Sb2Ga2S5Se (C2)

This crystal was derived from In2Ga2S5Se (C2; itself made from In2S3 by substitution) by replacing In by Sb.

How was it computed?
r2SCAN: meta-GGA DFT (VASP), gave the structure
HSE06: hybrid DFT (VASP), relaxed for itself
PBEsol: plane-wave DFT (VASP), relaxed for itself

Computing times, on virtual CPUs of a shared Intel Xeon server
Method | k-points | One run
r2SCAN (VASP) | 5×5×4 | not given
r2SCAN (GPAW) | 5×5×4 | 13 min on 8 CPUs
PBEsol (VASP) | 5×5×4 | not given
SCAN (VASP) | 5×5×4 | not given
B1WC (VASP) | 3×3×2 | not given
HSE06 (VASP) | 3×3×3 | not given
One run is the wall time to compute the 10-atom cell from scratch, at fixed geometry with those k-points, plus any analysis of its bands, orbitals and charges, which differs between methods. Semilocal runs correct the energies, forces and stresses of HSE06 (VASP) for a coarse k-mesh, and a single run's time leaves them out.

An atom moved by 0.9 Å as the cell relaxed, so its bonds may not be those that it was built with. The cell's proportions changed by 49% as it relaxed. Spin-orbit coupling is left out of the properties listed below, though the crystal holds Sb. The formation energy's elemental references include the S8 molecule. The HSE06 k-mesh is coarse, which can put its gap about 0.05 eV off.

Where are the atoms?
data_Sb2Ga2S5Se
_symmetry_space_group_name_H-M 'C2'
_symmetry_Int_Tables_number 5
_cell_length_a 11.067
_cell_length_b 6.555
_cell_length_c 8.741
_cell_angle_alpha 90
_cell_angle_beta 125.04
_cell_angle_gamma 90
loop_
_atom_site_label
_atom_site_fract_x
_atom_site_fract_y
_atom_site_fract_z
S1 0.19 0.3654 0.608
S2 0 0.5916 0
S3 0.3501 0.6233 0.0301
Ga1 0.1919 0.7896 0.0808
Se1 0 0.9005 0.5
Sb1 0.2405 0.2256 0.3216

What does the calculation predict?
Property | r2SCAN | HSE06 | PBEsol
Band gap (eV) | 1.44 | 1.98 | 0.93
Formation energy (eV/atom) | −0.446 | −0.394 | −0.365
Volume per atom (Å³) | 25.96 | 26.57 | 24.29
Bulk modulus (GPa) | 23 | n/a | 34

In r2SCAN the gap is indirect. mBEEF in the program VASP has no result, as its relaxation didn't settle in 14 steps.

What is known of its stability?
At 0 K, PBEsol finds no imaginary vibration at the zone centre.